Relaxed structures: Mn2CoNiGe2

In Mn2CoNiGe2, every Ni atom was replaced by Fe, Cu, Pd or Au. Each began in the structure of Mn2CoNiGe2, and the atoms and the lattice relaxed within its symmetry.

Mn2CoPdGe2 (P-6m2), held on the lattice of Mn2CoNiGe2, spin-polarized, relaxed in PBEsol (GPAW):
{"group": "P-6m2", "cell": {"a": 4.026, "c": 5.094}, "sites": [["Co", "1a", 0, 0, 0], ["Ge", "1b", 0, 0, 0.5], ["Ge", "1e", "2/3", "1/3", 0], ["Mn", "2h", "1/3", "2/3", 0.2384], ["Pd", "1f", "2/3", "1/3", 0.5]]}
